Relaxed structures: Sr6Pt2Au

Films of Sr6Pt2Au with (11-20) faces were cut to different thicknesses. Each has the bulk's composition, and bare surfaces. Indices refer to the conventional cell of the ordered crystal (P-31m). The in-plane lattice was held at the bulk's, and all atoms relaxed.

The (11-20) surface of Sr6Pt2Au (P-31m), 3.7 Å film, relaxed in r2SCAN:
9
Lattice="7.1419 0 0 0 13.0294 0 0 0 15.5231" pbc="T T F"
Sr 5.397 4.274 6.765
Sr 5.397 8.755 6.765
Sr 5.405 0 7.071
Pt 0 2.215 7.762
Au 3.571 6.515 7.762
Pt 0 10.815 7.762
Sr 1.737 0 8.453
Sr 1.745 4.274 8.758
Sr 1.745 8.755 8.758

The (11-20) surface of Sr6Pt2Au (P-31m), 3.7 Å film, relaxed in PBEsol:
9
Lattice="7.0339 0 0 0 12.8594 0 0 0 15.5231" pbc="T T F"
Sr 5.318 4.214 6.752
Sr 5.318 8.645 6.752
Sr 5.331 0 6.97
Pt 0 2.172 7.762
Au 3.517 6.43 7.762
Pt 0 10.688 7.762
Sr 1.703 0 8.554
Sr 1.716 4.214 8.771
Sr 1.716 8.645 8.771

The (11-20) surface of Sr6Pt2Au (P-31m), 7.4 Å film, relaxed in r2SCAN:
18
Lattice="7.1419 0 0 0 13.0294 0 0 0 19.2354" pbc="T T F"
Sr 5.123 4.445 6.742
Sr 5.123 8.585 6.742
Sr 4.73 0 7.416
Pt 6.632 2.223 7.755
Pt 6.632 10.807 7.755
Au 3.583 6.515 8.578
Sr 1.12 0 8.843
Sr 1.644 4.049 8.77
Sr 1.644 8.981 8.77
Sr 6.022 6.515 10.393
Sr 5.498 2.466 10.465
Sr 5.498 10.563 10.465
Au 3.559 0 10.657
Pt 0.51 4.292 11.481
Pt 0.51 8.737 11.481
Sr 2.411 6.515 11.819
Sr 2.019 2.07 12.493
Sr 2.019 10.959 12.493

The (11-20) surface of Sr6Pt2Au (P-31m), 7.4 Å film, relaxed in PBEsol:
18
Lattice="7.0339 0 0 0 12.8594 0 0 0 19.2354" pbc="T T F"
Sr 5.099 4.4 6.717
Sr 5.099 8.459 6.717
Sr 4.486 0 7.569
Pt 6.415 2.179 7.873
Pt 6.415 10.68 7.873
Au 3.528 6.43 8.547
Sr 1.712 3.839 8.714
Sr 1.712 9.02 8.714
Sr 0.896 0 9.122
Sr 6.138 6.43 10.113
Sr 5.322 2.59 10.522
Sr 5.322 10.269 10.522
Au 3.506 0 10.688
Pt 0.619 4.25 11.362
Pt 0.619 8.609 11.362
Sr 2.548 6.43 11.666
Sr 1.935 2.029 12.518
Sr 1.935 10.83 12.518

The (11-20) surface of Sr6Pt2Au (P-31m), 14.8 Å film, relaxed in r2SCAN:
36
Lattice="7.1419 0 0 0 13.0294 0 0 0 26.6598" pbc="T T F"
Sr 5.547 0 6.556
Sr 5.354 4.278 6.607
Sr 5.354 8.751 6.607
Pt 7.076 2.188 7.695
Pt 7.076 10.841 7.695
Au 3.589 6.515 7.839
Sr 1.741 0 8.764
Sr 1.655 4.296 8.954
Sr 1.655 8.733 8.954
Sr 5.464 2.201 10.18
Sr 5.464 10.828 10.18
Sr 5.427 6.515 10.295
Au 3.541 0 11.41
Pt 0.011 4.349 11.47
Pt 0.011 8.68 11.47
Sr 1.691 2.208 12.716
Sr 1.714 6.515 12.666
Sr 1.691 10.822 12.716
Sr 5.451 4.307 13.944
Sr 5.451 8.722 13.944
Sr 5.428 0 13.994
Pt 7.131 2.165 15.19
Au 3.601 6.515 15.25
Pt 7.131 10.864 15.19
Sr 1.715 0 16.365
Sr 1.678 4.314 16.48
Sr 1.678 8.716 16.48
Sr 5.486 2.218 17.706
Sr 5.486 10.811 17.706
Sr 5.401 6.515 17.896
Au 3.553 0 18.821
Pt 0.066 4.326 18.964
Pt 0.066 8.703 18.964
Sr 1.788 2.237 20.053
Sr 1.595 6.515 20.104
Sr 1.788 10.793 20.053

The (11-20) surface of Sr6Pt2Au (P-31m), 14.8 Å film, relaxed in PBEsol:
36
Lattice="7.0339 0 0 0 12.8594 0 0 0 26.6598" pbc="T T F"
Sr 5.427 0 6.658
Sr 5.293 4.23 6.696
Sr 5.293 8.629 6.696
Pt 6.974 2.151 7.762
Pt 6.974 10.708 7.762
Au 3.527 6.43 7.889
Sr 1.705 0 8.847
Sr 1.644 4.231 9.016
Sr 1.644 8.628 9.016
Sr 5.386 2.17 10.22
Sr 5.386 10.689 10.22
Sr 5.346 6.43 10.322
Au 3.489 0 11.435
Pt 0.015 4.293 11.49
Pt 0.015 8.567 11.49
Sr 1.666 2.176 12.731
Sr 1.692 6.43 12.675
Sr 1.666 10.683 12.731
Sr 5.367 4.253 13.929
Sr 5.367 8.606 13.929
Sr 5.342 0 13.984
Pt 7.019 2.137 15.17
Au 3.545 6.43 15.225
Pt 7.019 10.723 15.17
Sr 1.687 0 16.338
Sr 1.648 4.259 16.439
Sr 1.648 8.6 16.439
Sr 5.389 2.198 17.644
Sr 5.389 10.661 17.644
Sr 5.329 6.43 17.813
Au 3.507 0 18.771
Pt 0.06 4.278 18.898
Pt 0.06 8.581 18.898
Sr 1.741 2.199 19.964
Sr 1.607 6.43 20.002
Sr 1.741 10.66 19.964
